Relaxed structures: Y2ScGa2

One point defect at a time was put into Y2ScGa2: Sc vacancy; Ga vacancy. The perfect cell has 30 atoms. Its lattice was held, and the atoms relaxed.

Y2ScGa2 (P4/mbm), relaxed in r2SCAN:
{"group": "P4/mbm", "cell": {"a": 7.497, "c": 4.24}, "sites": [["Ga", "4h", 0.122, 0.378, 0.5], ["Sc", "2b", 0, 0, 0.5], ["Y", "4g", 0.1763, 0.6763, 0]]}

Y2ScGa2 (P4/mbm), relaxed in r2SCAN+SOC:
{"group": "P4/mbm", "cell": {"a": 7.497, "c": 4.239}, "sites": [["Ga", "4h", 0.122, 0.378, 0.5], ["Sc", "2b", 0, 0, 0.5], ["Y", "4g", 0.1763, 0.6763, 0]]}

A neutral Sc vacancy in Y2ScGa2 (P4/mbm), 30-atom cell, relaxed in r2SCAN:
{"group": "P4/m", "cell": {"a": 7.497, "c": 12.719}, "sites": [["Ga", "4j", 0.1315, 0.3978, 0], ["Ga", "8l", 0.1215, 0.3758, 0.3311], ["Sc", "1c", 0.5, 0.5, 0], ["Sc", "2g", 0, 0, 0.3456], ["Sc", "2h", 0.5, 0.5, 0.3309], ["Y", "4k", 0.1807, 0.6688, 0.5], ["Y", "8l", 0.1735, 0.6815, 0.1668]]}

A neutral Sc vacancy in Y2ScGa2 (P4/mbm), 30-atom cell, relaxed in PBEsol:
{"group": "P4/m", "cell": {"a": 7.394, "c": 12.636}, "sites": [["Ga", "4j", 0.1325, 0.3936, 0], ["Ga", "8l", 0.1228, 0.3748, 0.3313], ["Sc", "1c", 0.5, 0.5, 0], ["Sc", "2g", 0, 0, 0.3456], ["Sc", "2h", 0.5, 0.5, 0.3321], ["Y", "4k", 0.18, 0.6686, 0.5], ["Y", "8l", 0.1724, 0.6803, 0.1668]]}

A neutral Sc vacancy in Y2ScGa2 (P4/mbm), 30-atom cell, relaxed in r2SCAN+SOC:
{"group": "P4/m", "cell": {"a": 7.497, "c": 12.718}, "sites": [["Ga", "4j", 0.1315, 0.3979, 0], ["Ga", "8l", 0.1215, 0.3758, 0.3311], ["Sc", "1c", 0.5, 0.5, 0], ["Sc", "2g", 0, 0, 0.3456], ["Sc", "2h", 0.5, 0.5, 0.3309], ["Y", "4k", 0.1807, 0.6688, 0.5], ["Y", "8l", 0.1734, 0.6815, 0.1668]]}

A neutral Ga vacancy in Y2ScGa2 (P4/mbm), 30-atom cell, relaxed in r2SCAN:
{"group": "Amm2", "cell": {"a": 12.719, "b": 10.603, "c": 10.603}, "sites": [["Ga", "2a", 0, 0, 0.1139], ["Ga", "4c", 0.3298, 0, 0.8783], ["Ga", "4c", 0.3345, 0, 0.123], ["Ga", "4d", 0, 0.1225, 0.5003], ["Ga", "8f", 0.3335, 0.1224, 0.5009], ["Sc", "4d", 0, 0.2347, 0.2426], ["Sc", "8f", 0.3335, 0.2479, 0.7518], ["Y", "2b", 0.5, 0, 0.3261], ["Y", "2b", 0.5, 0, 0.6773], ["Y", "4c", 0.1688, 0, 0.6728], ["Y", "4c", 0.1696, 0, 0.3244], ["Y", "4e", 0.5, 0.1759, 0.001], ["Y", "8f", 0.1692, 0.1784, 0.0025]]}

A neutral Ga vacancy in Y2ScGa2 (P4/mbm), 30-atom cell, relaxed in PBEsol:
{"group": "Amm2", "cell": {"a": 12.636, "b": 10.457, "c": 10.457}, "sites": [["Ga", "2a", 0, 0, 0.113], ["Ga", "4c", 0.3308, 0, 0.8774], ["Ga", "4c", 0.3343, 0, 0.1238], ["Ga", "4d", 0, 0.1232, 0.5], ["Ga", "8f", 0.333, 0.1232, 0.5012], ["Sc", "4d", 0, 0.2362, 0.2427], ["Sc", "8f", 0.3331, 0.2481, 0.7517], ["Y", "2b", 0.5, 0, 0.3266], ["Y", "2b", 0.5, 0, 0.6766], ["Y", "4c", 0.1671, 0, 0.6744], ["Y", "4c", 0.1689, 0, 0.3244], ["Y", "4e", 0.5, 0.1756, 0.0011], ["Y", "8f", 0.1685, 0.1776, 0.0018]]}

A neutral Ga vacancy in Y2ScGa2 (P4/mbm), 30-atom cell, relaxed in r2SCAN+SOC:
{"group": "Amm2", "cell": {"a": 12.718, "b": 10.602, "c": 10.602}, "sites": [["Ga", "2a", 0, 0, 0.114], ["Ga", "4c", 0.3298, 0, 0.8783], ["Ga", "4c", 0.3346, 0, 0.123], ["Ga", "4d", 0, 0.1225, 0.5003], ["Ga", "8f", 0.3335, 0.1224, 0.501], ["Sc", "4d", 0, 0.2348, 0.2426], ["Sc", "8f", 0.3335, 0.2479, 0.7518], ["Y", "2b", 0.5, 0, 0.3262], ["Y", "2b", 0.5, 0, 0.6773], ["Y", "4c", 0.1688, 0, 0.6728], ["Y", "4c", 0.1696, 0, 0.3244], ["Y", "4e", 0.5, 0.1759, 0.0009], ["Y", "8f", 0.1692, 0.1783, 0.0025]]}
